Relaxed structures: CaZrTi2O7

In CaZrTi2O7, one O atom in 21 (site 3 of 4) was replaced by N, F or P. All runs used one cell of 33 atoms, in which the atoms and the lattice relaxed.

CaZrTi2O7 (C2), relaxed in HSEsol:
{"group": "C2", "cell": {"a": 6.585, "b": 9.075, "c": 5.127, "beta": 100.59}, "sites": [["Ca", "2a", 0, 0.9882, 0], ["O", "2b", 0, 0.2661, 0.5], ["O", "4c", 0.076, 0.7879, 0.2751], ["O", "4c", 0.2042, 0.4631, 0.2123], ["O", "4c", 0.248, 0.6321, 0.803], ["Ti", "4c", 0.2466, 0.2918, 0.4016], ["Zr", "2a", 0, 0.6079, 0]]}

N substituting for O (site 3 of 4) in CaZrTi2O7 (C2), 1 in 21, spin-polarized, relaxed in HSE06:
33
Lattice="-5.8166 0.0403 -4.9796 -4.2901 4.5429 5.0948 4.2703 4.5813 -5.145" pbc="T T T"
O -2.79 2.711 -6.465
O -0.229 4.227 -6.164
O -3.991 5.803 -6.049
Ca -2.442 4.525 -5.073
Zr 0.938 5.585 -5.127
Zr -5.801 5.593 -5.002
O -4.352 1.317 -4.055
O -0.905 5.858 -4.143
O 2.08 4.255 -4.042
O -4.648 4.276 -3.928
O -2.208 2.685 -3.67
O -5.437 7.215 -3.651
Ti 2.094 2.701 -3.073
Ti -4.536 2.729 -2.963
Ti -1.248 7.171 -2.965
O 0.383 2.415 -2.616
O -2.919 6.784 -2.399
O -6.215 2.463 -2.348
Ti -1.334 2.667 -2.035
Ti -4.631 7.194 -2.007
Ti -7.969 2.674 -1.944
O -3.576 2.663 -1.364
O -0.276 7.177 -1.415
O -1.158 4.208 -1.07
O -1.527 1.171 -1.035
O -7.944 4.255 -1.006
O -4.989 5.758 -0.967
Zr -6.823 5.625 0.017
Ca -0.03 9.008 -0.036
Ca -3.385 4.505 0.052
O -1.828 5.834 0.966
N -5.649 4.233 1.216
O -2.949 2.605 1.392

N substituting for O (site 3 of 4) in CaZrTi2O7 (C2), 1 in 21, spin-polarized, relaxed in PBEsol:
33
Lattice="-5.7787 0.0408 -5.0096 -4.2295 4.5135 5.0863 4.2208 4.5781 -5.1508" pbc="T T T"
O -2.708 2.709 -6.483
O -0.27 4.21 -6.152
O -3.962 5.736 -6.115
Zr 0.913 5.564 -5.157
Ca -2.435 4.511 -5.082
Zr -5.764 5.561 -5.053
Ca -5.793 9.018 -5.062
O -0.933 5.871 -4.186
O -4.329 1.306 -4.066
O 2.077 4.266 -4.062
O -4.595 4.281 -3.962
O -2.187 2.685 -3.697
O -5.451 7.198 -3.69
Ti 2.138 2.712 -3.081
Ti -4.495 2.732 -2.98
Ti -1.225 7.189 -2.991
O 0.421 2.453 -2.591
O -6.181 2.476 -2.384
O -2.91 6.824 -2.435
Ti -1.32 2.645 -2.058
Ti -7.948 2.649 -1.974
Ti -4.648 7.153 -2.027
O -3.534 2.642 -1.375
O -0.235 7.154 -1.428
O -1.51 1.115 -1.091
O -1.167 4.19 -1.075
O -7.886 4.228 -1.017
O -4.927 5.653 -1.033
Ca -3.344 4.466 0.041
Zr -6.741 5.58 -0.002
O -1.817 5.782 0.959
N -5.559 4.267 1.226
O -2.944 2.589 1.372

N substituting for O (site 3 of 4) in CaZrTi2O7 (C2), 1 in 21, spin-polarized, relaxed in r2SCAN:
33
Lattice="-5.8492 0.0425 -5.0053 -4.2895 4.5219 5.0901 4.2708 4.5679 -5.1462" pbc="T T T"
O -2.774 2.715 -6.483
O -0.264 4.207 -6.163
O -4.031 5.746 -6.11
Ca -2.463 4.529 -5.086
Zr 0.927 5.561 -5.146
Zr -5.834 5.564 -5.04
O -0.919 5.855 -4.152
O -4.372 1.31 -4.052
O 2.095 4.255 -4.049
O -4.661 4.275 -3.949
O -2.204 2.689 -3.7
O -5.469 7.202 -3.69
Ti 2.12 2.703 -3.065
Ti -4.569 2.731 -2.961
Ti -1.276 7.16 -2.96
O 0.402 2.412 -2.601
O -6.251 2.457 -2.35
O -2.95 6.751 -2.394
Ti -1.339 2.651 -2.063
Ti -8.027 2.662 -1.98
Ti -4.687 7.154 -2.028
O -3.587 2.658 -1.373
O -0.262 7.159 -1.425
O -1.547 1.125 -1.089
O -1.178 4.195 -1.08
O -7.996 4.247 -1.031
O -5.024 5.672 -1.023
Ca -3.389 4.499 0.039
Zr -6.843 5.591 0.001
Ca -0.027 8.992 -0.046
O -1.823 5.799 0.972
N -5.656 4.243 1.225
O -2.937 2.604 1.361

N substituting for O (site 3 of 4) in CaZrTi2O7 (C2), 1 in 21, spin-polarized, relaxed in HSEsol:
33
Lattice="-5.748 0.041 -4.9779 -4.2111 4.5057 5.0589 4.1979 4.5605 -5.1184" pbc="T T T"
O -2.703 2.698 -6.451
O -0.262 4.199 -6.127
O -3.937 5.743 -6.061
Ca -2.421 4.495 -5.052
Zr 0.911 5.549 -5.118
Zr -5.731 5.549 -5.014
O -0.917 5.831 -4.137
O -4.311 1.311 -4.048
O 2.06 4.24 -4.037
O -4.575 4.26 -3.935
O -2.189 2.669 -3.665
O -5.413 7.174 -3.659
Ti 2.109 2.699 -3.065
Ti -4.469 2.723 -2.966
Ti -1.228 7.141 -2.964
O 0.405 2.44 -2.585
O -6.142 2.474 -2.361
O -2.896 6.781 -2.408
Ti -1.319 2.647 -2.037
Ti -7.895 2.651 -1.959
Ti -4.619 7.141 -2.009
O -3.515 2.637 -1.369
O -0.24 7.13 -1.422
O -1.499 1.14 -1.065
O -1.158 4.182 -1.069
O -7.847 4.225 -1.021
O -4.905 5.671 -1.005
Ca -0.021 8.951 -0.05
Ca -3.328 4.46 0.04
Zr -6.718 5.574 -0.006
O -1.808 5.778 0.955
N -5.548 4.223 1.205
O -2.922 2.58 1.37

F substituting for O (site 3 of 4) in CaZrTi2O7 (C2), 1 in 21, spin-polarized, relaxed in HSE06:
33
Lattice="-5.8253 0.0092 -5.0236 -4.2721 4.582 5.1397 4.247 4.5473 -5.1291" pbc="T T T"
O -2.911 2.641 -6.423
O -0.223 4.207 -6.236
O -3.991 5.762 -6.027
Ca -2.468 4.468 -5.058
Zr 0.874 5.52 -5.145
Zr -5.81 5.574 -4.977
Ca -5.871 9.055 -4.96
O 2.068 4.21 -4.054
O -0.881 5.643 -4.112
O -4.346 1.288 -4.039
O -4.65 4.259 -3.893
O -2.16 2.624 -3.665
O -5.574 7.189 -3.561
Ti 2.169 2.655 -3.104
Ti -1.013 7.084 -2.979
Ti -4.638 2.694 -2.949
O 0.444 2.38 -2.639
O -6.36 2.465 -2.482
O -2.899 6.859 -2.482
Ti -1.235 2.681 -2.067
Ti -4.53 7.191 -2.015
Ti -8.084 2.695 -1.918
O -3.722 2.638 -1.343
O -0.199 7.206 -1.282
O -1.133 4.229 -1.073
O -1.513 1.257 -1.005
O -7.915 4.251 -0.948
O -4.965 5.807 -0.873
Ca -3.326 4.498 -0.046
Zr -6.834 5.7 0.008
O -1.846 5.788 0.998
F -5.656 4.269 1.143
O -3.15 2.682 1.463

F substituting for O (site 3 of 4) in CaZrTi2O7 (C2), 1 in 21, spin-polarized, relaxed in PBEsol:
33
Lattice="-5.7537 0.0245 -5.0558 -4.1854 4.5712 5.1186 4.1582 4.562 -5.1328" pbc="T T T"
O -2.852 2.67 -6.45
O -0.304 4.282 -6.223
O -3.957 5.723 -6.093
Ca -2.45 4.473 -5.071
Zr 0.861 5.553 -5.144
Zr -5.739 5.556 -5.015
Ca -5.788 9.044 -5.036
O -4.298 1.247 -4.063
O 2.031 4.252 -4.059
O -0.884 5.573 -3.963
O -4.577 4.279 -3.923
O -2.179 2.631 -3.697
O -5.519 7.21 -3.631
Ti 2.131 2.685 -3.103
Ti -4.536 2.691 -2.985
Ti -1.003 7.103 -3.027
O 0.404 2.437 -2.626
O -2.822 7.03 -2.574
O -6.248 2.483 -2.492
Ti -1.298 2.677 -2.063
Ti -4.505 7.265 -2.057
Ti -8.015 2.676 -1.973
O -3.599 2.638 -1.361
O -0.219 7.187 -1.333
O -1.482 1.185 -1.043
O -1.155 4.218 -1.048
O -7.805 4.27 -1.022
O -4.844 5.831 -0.941
Ca -3.288 4.502 -0.067
Zr -6.726 5.689 -0.065
O -1.847 5.79 0.984
F -5.489 4.246 1.07
O -3.129 2.702 1.388

F substituting for O (site 3 of 4) in CaZrTi2O7 (C2), 1 in 21, spin-polarized, relaxed in r2SCAN:
33
Lattice="-5.8382 0.0093 -5.0539 -4.2516 4.5726 5.1359 4.228 4.5414 -5.1272" pbc="T T T"
O -2.92 2.649 -6.438
O -0.278 4.23 -6.234
O -4.017 5.722 -6.084
Ca -2.48 4.472 -5.073
Zr 0.865 5.512 -5.144
Zr -5.824 5.548 -5.008
Ca -5.877 9.045 -5.004
O 2.067 4.216 -4.056
O -4.347 1.251 -4.043
O -0.882 5.583 -4.034
O -4.643 4.259 -3.915
O -2.189 2.626 -3.684
O -5.599 7.187 -3.604
Ti 2.173 2.656 -3.095
Ti -4.621 2.684 -2.966
Ti -1.027 7.07 -2.984
O 0.432 2.382 -2.643
O -6.356 2.455 -2.511
O -2.889 6.914 -2.538
Ti -1.259 2.677 -2.082
Ti -4.551 7.211 -2.05
Ti -8.097 2.68 -1.969
O -3.715 2.638 -1.344
O -0.212 7.196 -1.294
O -1.157 4.222 -1.068
O -1.52 1.223 -1.036
O -7.918 4.245 -0.987
O -4.955 5.794 -0.915
Ca -3.336 4.501 -0.048
Zr -6.821 5.675 -0.024
O -1.844 5.755 1.018
F -5.605 4.258 1.12
O -3.149 2.687 1.432

F substituting for O (site 3 of 4) in CaZrTi2O7 (C2), 1 in 21, spin-polarized, relaxed in HSEsol:
33
Lattice="-5.7564 0.0088 -5.0243 -4.1931 4.5591 5.1077 4.1656 4.5176 -5.0933" pbc="T T T"
O -2.884 2.619 -6.408
O -0.271 4.196 -6.201
O -3.945 5.71 -6.036
Ca -2.442 4.437 -5.06
Zr 0.852 5.48 -5.11
Zr -5.748 5.532 -4.977
Ca -5.8 8.984 -4.969
O -0.892 5.599 -4.071
O -4.31 1.249 -4.029
O 2.032 4.186 -4.033
O -4.576 4.237 -3.906
O -2.204 2.614 -3.654
O -5.538 7.146 -3.569
Ti 2.125 2.638 -3.08
Ti -4.513 2.681 -2.964
Ti -1.004 7.05 -2.971
O 0.394 2.407 -2.637
O -6.228 2.48 -2.462
O -2.877 6.877 -2.502
Ti -1.284 2.67 -2.047
Ti -4.502 7.171 -2.022
Ti -7.959 2.673 -1.942
O -3.599 2.63 -1.352
O -0.191 7.155 -1.281
O -1.145 4.205 -1.05
O -1.478 1.215 -1.022
O -7.81 4.226 -0.97
O -4.884 5.775 -0.888
Ca -3.294 4.468 -0.031
Zr -6.739 5.656 -0.015
O -1.837 5.738 1.012
F -5.547 4.255 1.114
O -3.082 2.653 1.44

P substituting for O (site 3 of 4) in CaZrTi2O7 (C2), 1 in 21, spin-polarized, relaxed in HSE06:
33
Lattice="-5.9569 0.1652 -5.034 -4.3809 4.6678 5.0214 4.1589 4.5185 -5.0698" pbc="T T T"
O -3.369 2.919 -6.527
O -0.239 4.288 -6.239
O -4.187 5.998 -6.047
Ca -2.542 4.68 -5.3
Zr 0.866 5.656 -5.088
Zr -5.949 5.732 -4.951
O -4.668 1.54 -4.166
O 1.997 4.233 -4.082
O -0.961 5.669 -4.039
O -4.799 4.45 -3.912
O -2.516 2.876 -3.738
O -5.461 7.357 -3.651
Ti 1.832 2.677 -3.148
O 0.093 2.349 -2.998
Ti -4.612 2.898 -3.008
Ti -1.482 6.694 -2.659
O -6.283 2.735 -2.249
Ti -1.495 2.788 -2.129
Ti -4.518 7.366 -2.116
Ti -8.071 2.93 -2.044
O -3.064 6.168 -1.969
O -3.594 2.8 -1.384
O -0.377 7.14 -1.321
O -1.067 4.278 -1.179
O -8.245 4.568 -1.214
O -1.505 1.322 -1.065
O -5.374 6.193 -0.96
Zr -7.259 6.052 -0.243
Ca -3.6 4.751 -0.072
Ca -0.261 9.047 -0.088
O -1.904 5.942 0.929
O -2.861 2.69 1.333
P -6.397 4.168 1.48

P substituting for O (site 3 of 4) in CaZrTi2O7 (C2), 1 in 21, spin-polarized, relaxed in PBEsol:
33
Lattice="-5.9436 0.1664 -5.0427 -4.3464 4.637 4.9985 4.1253 4.4929 -5.0514" pbc="T T T"
O -3.376 2.905 -6.515
O -0.288 4.269 -6.227
O -4.167 5.936 -6.099
Ca -2.554 4.652 -5.288
Zr 0.838 5.618 -5.087
Zr -5.913 5.689 -4.979
O -4.675 1.539 -4.149
O 1.971 4.216 -4.065
O -0.981 5.633 -4.039
O -4.711 4.467 -3.935
O -2.5 2.868 -3.754
O -5.445 7.321 -3.669
Ti 1.825 2.647 -3.137
O 0.085 2.274 -3.035
Ti -4.596 2.911 -3.004
Ti -1.478 6.663 -2.647
O -6.282 2.813 -2.283
Ti -1.491 2.752 -2.149
Ti -8.091 2.934 -2.079
Ti -4.487 7.318 -2.134
O -3.034 6.097 -1.927
O -3.569 2.789 -1.388
O -0.325 7.114 -1.331
O -1.022 4.23 -1.191
O -8.253 4.562 -1.225
O -1.499 1.261 -1.097
O -5.343 6.116 -0.969
Zr -7.225 6.011 -0.255
Ca -3.595 4.726 -0.057
Ca -0.262 8.989 -0.067
O -1.872 5.882 0.909
O -2.877 2.709 1.289
P -6.445 4.15 1.527

P substituting for O (site 3 of 4) in CaZrTi2O7 (C2), 1 in 21, spin-polarized, relaxed in r2SCAN:
33
Lattice="-6.0027 0.1541 -5.0593 -4.3802 4.6327 5.0152 4.1668 4.4862 -5.0578" pbc="T T T"
O -3.433 2.899 -6.527
O -0.266 4.264 -6.259
O -4.212 5.942 -6.092
Ca -2.558 4.654 -5.323
Zr 0.858 5.615 -5.093
Zr -5.969 5.676 -4.977
O -4.703 1.518 -4.139
O 1.997 4.198 -4.076
O -0.961 5.58 -4.023
O -4.772 4.446 -3.928
O -2.521 2.855 -3.757
O -5.503 7.314 -3.674
O 0.092 2.254 -3.059
Ti 1.842 2.635 -3.139
Ti -4.639 2.895 -2.992
Ti -1.493 6.583 -2.619
O -6.331 2.77 -2.265
Ti -1.48 2.764 -2.172
Ti -8.142 2.926 -2.088
Ti -4.532 7.301 -2.143
O -3.084 6.078 -1.915
O -3.613 2.8 -1.381
O -8.338 4.56 -1.253
O -0.358 7.105 -1.319
O -1.009 4.267 -1.244
O -1.51 1.303 -1.085
O -5.419 6.127 -0.985
Zr -7.297 5.992 -0.251
Ca -0.258 8.998 -0.065
Ca -3.662 4.73 -0.016
O -1.879 5.859 0.936
O -2.88 2.701 1.302
P -6.459 4.069 1.456

P substituting for O (site 3 of 4) in CaZrTi2O7 (C2), 1 in 21, spin-polarized, relaxed in HSEsol:
33
Lattice="-5.9335 0.1549 -5.0226 -4.3349 4.6148 4.9839 4.1099 4.4417 -5.013" pbc="T T T"
O -3.389 2.865 -6.48
O -0.271 4.229 -6.205
O -4.17 5.898 -6.034
Ca -2.539 4.609 -5.282
Zr 0.84 5.566 -5.044
Zr -5.911 5.644 -4.927
O -4.653 1.504 -4.116
O 1.969 4.159 -4.043
O -0.968 5.541 -3.992
O -4.727 4.403 -3.907
O -2.508 2.829 -3.722
O -5.449 7.258 -3.632
Ti 1.813 2.612 -3.112
O 0.079 2.266 -3.012
Ti -4.582 2.868 -2.982
Ti -1.478 6.52 -2.588
O -6.26 2.756 -2.257
Ti -1.486 2.759 -2.139
Ti -8.053 2.911 -2.067
Ti -4.482 7.267 -2.118
O -3.06 6.036 -1.902
O -3.562 2.78 -1.376
O -0.349 7.051 -1.304
O -1.026 4.263 -1.234
O -8.231 4.529 -1.23
O -1.489 1.309 -1.067
O -5.349 6.103 -0.955
Zr -7.214 5.96 -0.24
Ca -0.267 8.933 -0.065
Ca -3.621 4.695 -0.027
O -1.879 5.832 0.932
O -2.858 2.681 1.301
P -6.404 4.053 1.483
